BaPbCa2SbBiS (I4mm)

BaPbCa2SbBiS was derived from Ba2Ca2SbBiS (I4mm) by replacing 50% of the Ba by Pb in an ordered pattern.

How was it computed?
The geometry is from HSE06 (VASP, 520 eV cutoff) under symmetry constraints. Values from r2SCAN (VASP) and the machine-learned potential MACE-MPA-0 follow a separate relaxation.

Computing times, on virtual CPUs of a shared Intel Xeon server
Method | k-points | One run
HSE06 (VASP) | 3×3×3 | 7.8 min on 8 CPUs
r2SCAN (VASP) | 5×5×5 | 5.2 min on 1 CPU
TASK (VASP) | 5×5×5 | 7 min on 1 CPU
rSCAN (VASP) | 5×5×5 | 6.8 min on 1 CPU
B1WC (VASP) | 3×3×3 | 2 min on 16 CPUs
MACE-MPA-0 | n/a | under 1 s on 1 CPU
One run is the wall time to compute the 7-atom cell from scratch, at fixed geometry with those k-points, plus any analysis of its bands, orbitals and charges, which differs between methods. Semilocal runs correct the energies, forces and stresses of HSE06 (VASP) for a coarse k-mesh, and a single run's time leaves them out.

A machine-learned potential finds that this structure, once disturbed, distorts and gains at least 38 meV per atom. Spin-orbit coupling is left out of the properties listed below, though the crystal holds Bi, Pb and Sb. The formation energy's elemental references include the S8 molecule. The HSE06 k-mesh is coarse, which can put its gap about 0.05 eV off.

Where are the atoms?
data_BaPbCa2SbBiS
_symmetry_space_group_name_H-M 'I4mm'
_symmetry_Int_Tables_number 107
_cell_length_a 5.225
_cell_length_b 5.225
_cell_length_c 17.594
_cell_angle_alpha 90
_cell_angle_beta 90
_cell_angle_gamma 90
loop_
_atom_site_label
_atom_site_fract_x
_atom_site_fract_y
_atom_site_fract_z
S1 0 0 0.8156
Ca1 0 0.5 0.339
Sb1 0 0 0.4524
Pb1 0 0 0.0123
Ba1 0 0 0.6441
Bi1 0 0 0.1868

What does the calculation predict?
Property | Method and value
Band gap (eV) | HSE06 gives 0.78, r2SCAN gives 0.65
Formation energy (eV/atom) | HSE06 gives −1.112, r2SCAN gives −1.199, MACE-MPA-0 gives −1.002
Volume per atom (Å³) | HSE06 gives 34.32, r2SCAN gives 34.47, MACE-MPA-0 gives 34.72
Harmonic-mean electron mass (m_e) | r2SCAN gives 0.331

In HSE06 the gap is indirect; the valence edge is mainly Bi p. Local-orbital LDA in the program SIESTA disagrees on the band gap, giving 0.30 eV. TASK in the program VASP disagrees on the band gap, giving 1.11 eV.

What is known of its stability?
At 0 K, PBEsol in the program VASP finds it unstable, with imaginary vibration at the zone centre (down to 33i cm⁻¹).